Relaxed structures: YAuAgAl

In YAuAgAl, a fraction x of the Al atoms was replaced by Ga. Every composition used one cell of 12 atoms with 3 of these sites, and the atoms and the lattice relaxed.

YAuAgAl (Imm2), relaxed in r2SCAN:
{"group": "Imm2", "cell": {"a": 4.793, "b": 4.797, "c": 6.795}, "sites": [["Ag", "2b", 0, 0.5, 0.2497], ["Al", "2a", 0, 0, 0.5001], ["Au", "2b", 0, 0.5, 0.7502], ["Y", "2a", 0, 0, 0]]}

YAuAgAl (Imm2), relaxed in PBEsol:
{"group": "Imm2", "cell": {"a": 4.758, "b": 4.759, "c": 6.732}, "sites": [["Ag", "2b", 0, 0.5, 0.25], ["Al", "2a", 0, 0, 0.4999], ["Au", "2b", 0, 0.5, 0.75], ["Y", "2a", 0, 0, 0]]}

YAuAgAl (Imm2), relaxed in HSE06:
{"group": "Imm2", "cell": {"a": 4.807, "b": 4.811, "c": 6.802}, "sites": [["Ag", "2b", 0, 0.5, 0.7503], ["Al", "2a", 0, 0, 0.5002], ["Au", "2b", 0, 0.5, 0.2496], ["Y", "2a", 0, 0, 0]]}

YAuAgAl (Imm2), relaxed in HISS:
{"group": "Imm2", "cell": {"a": 4.804, "b": 4.806, "c": 6.798}, "sites": [["Ag", "2b", 0, 0.5, 0.2499], ["Al", "2a", 0, 0, 0.4998], ["Au", "2b", 0, 0.5, 0.7503], ["Y", "2a", 0, 0, 0]]}

Y3Au3Ag3Al2Ga (Imm2), relaxed in HSE06:
{"group": "Imm2", "cell": {"a": 4.792, "b": 14.428, "c": 6.836}, "sites": [["Ag", "2a", 0, 0, 0.7363], ["Ag", "4d", 0, 0.3283, 0.7586], ["Al", "4d", 0, 0.1696, 0.5004], ["Au", "2a", 0, 0, 0.2702], ["Au", "4d", 0, 0.3243, 0.238], ["Ga", "2b", 0, 0.5, 0.4999], ["Y", "2b", 0, 0.5, 0.0034], ["Y", "4d", 0, 0.159, 0.9982]]}

Y3Au3Ag3Al2Ga (Imm2), relaxed in HISS:
{"group": "Imm2", "cell": {"a": 4.787, "b": 14.418, "c": 6.827}, "sites": [["Ag", "2a", 0, 0, 0.7369], ["Ag", "4d", 0, 0.3285, 0.7584], ["Al", "4d", 0, 0.1695, 0.5003], ["Au", "2a", 0, 0, 0.2695], ["Au", "4d", 0, 0.3246, 0.2381], ["Ga", "2b", 0, 0.5, 0.5], ["Y", "2b", 0, 0.5, 0.0033], ["Y", "4d", 0, 0.1592, 0.9982]]}

Y3Au3Ag3AlGa2 (Imm2), unstable to distortion according to a learned potential, relaxed in PBEsol:
{"group": "Imm2", "cell": {"a": 4.739, "b": 14.209, "c": 6.794}, "sites": [["Ag", "2a", 0, 0, 0.7653], ["Ag", "4d", 0, 0.3387, 0.7414], ["Al", "2b", 0, 0.5, 0.5012], ["Au", "2a", 0, 0, 0.2272], ["Au", "4d", 0, 0.3421, 0.2623], ["Ga", "4d", 0, 0.1631, 0.4993], ["Y", "2b", 0, 0.5, 0.9978], ["Y", "4d", 0, 0.1751, 0.0012]]}

Y3Au3Ag3AlGa2 (Imm2), unstable to distortion according to a learned potential, relaxed in HSE06:
{"group": "Imm2", "cell": {"a": 4.797, "b": 14.39, "c": 6.85}, "sites": [["Ag", "2a", 0, 0, 0.7632], ["Ag", "4d", 0, 0.3378, 0.743], ["Al", "2b", 0, 0.5, 0.501], ["Au", "2a", 0, 0, 0.2289], ["Au", "4d", 0, 0.3415, 0.261], ["Ga", "4d", 0, 0.164, 0.4996], ["Y", "2b", 0, 0.5, 0.9978], ["Y", "4d", 0, 0.1736, 0.0011]]}

YAuAgGa (Imm2), relaxed in r2SCAN:
{"group": "Imm2", "cell": {"a": 4.79, "b": 4.792, "c": 6.812}, "sites": [["Ag", "2b", 0, 0.5, 0.2498], ["Au", "2b", 0, 0.5, 0.7503], ["Ga", "2a", 0, 0, 0.4998], ["Y", "2a", 0, 0, 0]]}

YAuAgGa (Imm2), relaxed in HISS:
{"group": "Imm2", "cell": {"a": 4.806, "b": 4.809, "c": 6.777}, "sites": [["Ag", "2b", 0, 0.5, 0.7501], ["Au", "2b", 0, 0.5, 0.25], ["Ga", "2a", 0, 0, 0.4999], ["Y", "2a", 0, 0, 0]]}
